Relaxed structures: BaCoSi

Films of BaCoSi with (100) faces were cut to different thicknesses. Each has the bulk's composition, and bare surfaces. Indices refer to the conventional cell of the ordered crystal (P4/nmm). The in-plane lattice was held at the bulk's, and all atoms relaxed.

The (100) surface of BaCoSi (P4/nmm), 3.9 Å film, spin-polarized, relaxed in r2SCAN:
6
Lattice="3.9301 0 0 0 10.0803 0 0 0 14.9472" pbc="T T F"
Si 1.965 9.792 5.973
Co 0 10.058 6.719
Ba 1.965 2.608 7.241
Ba 0 7.473 7.706
Co 1.965 0.022 8.228
Si 0 0.289 8.974

The (100) surface of BaCoSi (P4/nmm), 3.9 Å film, spin-polarized, relaxed in PBEsol:
6
Lattice="3.894 0 0 0 9.8117 0 0 0 14.9472" pbc="T T F"
Si 1.947 9.122 6.082
Co 0 0.047 6.691
Ba 1.947 2.385 6.662
Ba 0 7.427 8.285
Co 1.947 9.765 8.257
Si 0 0.689 8.865

The (100) surface of BaCoSi (P4/nmm), 5.8 Å film, spin-polarized, relaxed in r2SCAN:
9
Lattice="3.9301 0 0 0 10.0803 0 0 0 16.8944" pbc="T T F"
Ba 1.965 2.142 5.872
Si 1.965 9.164 6.598
Co 0 0.057 6.898
Co 1.965 0.379 8.447
Si 0 1.64 8.447
Ba 0 7.289 8.447
Co 0 0.057 9.997
Si 1.965 9.164 10.296
Ba 1.965 2.142 11.023

The (100) surface of BaCoSi (P4/nmm), 5.8 Å film, spin-polarized, relaxed in PBEsol:
9
Lattice="3.894 0 0 0 9.8117 0 0 0 16.8944" pbc="T T F"
Ba 1.947 2.069 5.86
Si 1.947 8.866 6.655
Co 0 0.072 6.929
Co 1.947 0.428 8.447
Si 0 1.703 8.447
Ba 0 7.036 8.447
Co 0 0.072 9.965
Si 1.947 8.866 10.24
Ba 1.947 2.069 11.034

The (100) surface of BaCoSi (P4/nmm), 7.8 Å film, spin-polarized, relaxed in r2SCAN:
12
Lattice="3.9301 0 0 0 10.0803 0 0 0 18.8416" pbc="T T F"
Ba 1.965 2.382 6.157
Si 1.965 9.309 6.421
Co 0 0.111 6.789
Ba 0 7.198 8.076
Co 1.965 0.144 8.521
Si 0 1.296 8.636
Si 1.965 8.784 10.205
Co 0 9.936 10.32
Ba 1.965 2.882 10.766
Co 1.965 9.969 12.052
Si 0 0.772 12.42
Ba 0 7.699 12.684

The (100) surface of BaCoSi (P4/nmm), 7.8 Å film, spin-polarized, relaxed in PBEsol:
12
Lattice="3.894 0 0 0 9.8117 0 0 0 18.8416" pbc="T T F"
Ba 1.947 2.219 6.096
Si 1.947 8.94 6.396
Co 0 0.093 6.717
Ba 0 7.028 8.117
Co 1.947 0.111 8.478
Si 0 1.239 8.6
Si 1.947 8.573 10.241
Co 0 9.7 10.364
Ba 1.947 2.784 10.724
Co 1.947 9.718 12.125
Si 0 0.872 12.446
Ba 0 7.593 12.745

The (100) surface of BaCoSi (P4/nmm), 9.7 Å film, spin-polarized, relaxed in r2SCAN:
15
Lattice="3.9301 0 0 0 10.0803 0 0 0 20.7888" pbc="T T F"
Ba 1.965 2.203 6.013
Si 1.965 9.17 6.401
Co 0 10.077 6.722
Ba 0 7.297 8.238
Co 1.965 0.108 8.479
Si 0 1.234 8.527
Co 0 0.041 10.394
Ba 1.965 3.101 10.394
Si 1.965 9.038 10.394
Co 1.965 0.108 12.31
Si 0 1.234 12.262
Ba 0 7.297 12.551
Co 0 10.077 14.067
Si 1.965 9.17 14.388
Ba 1.965 2.203 14.776

The (100) surface of BaCoSi (P4/nmm), 9.7 Å film, spin-polarized, relaxed in PBEsol:
15
Lattice="3.894 0 0 0 9.8117 0 0 0 20.7888" pbc="T T F"
Ba 1.947 2.127 6.021
Si 1.947 8.86 6.445
Co 0 0 6.747
Ba 0 7.078 8.273
Co 1.947 0.124 8.492
Si 0 1.274 8.538
Co 0 0.062 10.394
Ba 1.947 3.051 10.394
Si 1.947 8.762 10.394
Co 1.947 0.124 12.297
Si 0 1.274 12.251
Ba 0 7.078 12.516
Co 0 0 14.042
Si 1.947 8.86 14.344
Ba 1.947 2.127 14.768
